Orthorhombic Dy18MnFe2Bi6 from first principles

The starting structure is Materials Project mp-1225535.

Method
VASP relaxed the atoms and the lattice in PBE, with PBE PAW potentials (Mn_pv, Fe_pv, Dy_3, Bi), a 520 eV cutoff, Gaussian smearing of 0.1 eV and 6×3×3 k-points along the computed cell's own vectors. The spins are collinear and spin–orbit coupling is left out, so no moment has an orbital part. An atom's moment is the part within a sphere round it, so the atoms' moments needn't add up to the cell's. In a test, such moments on V to Ni lay typically 0.2 to 0.4 μB from measured ordered moments. In a test, a search of spin orders like the one below ended with antiparallel spins for three in four known antiferromagnets, and with parallel ones for seven in eight ferromagnets.

Computing times, on virtual CPUs of a shared Intel Xeon server
Method | k-points | Work | Runs | Total CPU time
PBE (VASP) | 6×3×3 | 1 cell of 27 atoms, relaxed | 3 | 13 h
A total includes any relaxation, mostly from another method's geometry, and further runs for band edges, spin states, other properties or references, whose cells and meshes can differ.

The 4f electrons of Dy are frozen in the core, as in Dy³⁺, so no computed moment includes theirs. By Hund's rules the free ion has 10 μB, from spin and orbit together, and a crystal's field can lower that. The PBE formation energy is against the pure elements, each relaxed by the same method, and has no fitted corrections. In a test on known compounds, such values lay typically 0.05 eV per atom from measured enthalpies, and over 0.18 in one case of ten. It doesn't show whether the crystal is stable against other compounds.

Structure
The crystal is orthorhombic (Amm2). Its 27-atom cell in POSCAR format:
Dy18MnFe2Bi6
1.0
-4.2168 0 0
0 0 -8.3327
0 -21.6633 -4.1663
Mn Fe Dy Bi
1 2 18 6
Direct
0.5 0.9986 0
0.5 0.3337 0.3333
0.5 0.667 0.6667
0 0.232 0
0 0.5645 0.3335
0 0.898 0.6665
0 0.2567 0.2567
0 0.5907 0.5898
0 0.9209 0.9222
0 0.8431 0.0778
0 0.1805 0.4102
0 0.5134 0.7433
0.5 0.6053 0
0.5 0.9414 0.3337
0.5 0.275 0.6663
0.5 0.1296 0.131
0.5 0.4652 0.4643
0.5 0.7982 0.7974
0.5 0.5957 0.2026
0.5 0.9295 0.5357
0.5 0.2606 0.869
0 0.8893 0.2227
0 0.2233 0.5554
0 0.5544 0.8883
0 0.4427 0.1117
0 0.7786 0.4446
0 0.1121 0.7773

Spin moments in μB, without the 4f electrons of Dy, in the same order of atoms:
PBE: 2.47 1.62 1.62 −0.36 −0.21 −0.21 −0.22 −0.21 −0.35 −0.35 −0.21 −0.22 −0.24 −0.09 −0.09 −0.21 −0.08 −0.13 −0.13 −0.08 −0.21 0.00 0.00 0.00 0.00 0.00 0.00

Results
Net spin moment of the 27-atom cell, without the 4f electrons of Dy: PBE gives 0.94 μB
Formation energy: PBE gives −0.421 eV/atom
Volume: PBE gives 28.19 Å³ per atom

In PBE the state given has antiparallel spins that don't cancel, and no gap or one of under 0.1 eV. Its spins started with sizes of 4 μB on Mn and 3 μB on Fe. The crystal was first relaxed from a start with parallel spins, and one other pattern of signs was then tried at that geometry. The first state is the one given. The other had antiparallel spins that cancel, and lay 5 meV per atom of Fe or Mn above it. So small a difference leaves the true order open. The relaxation kept the symmetry of the atoms and their starting spins. Any distortions of under 0.02 Å were then averaged out.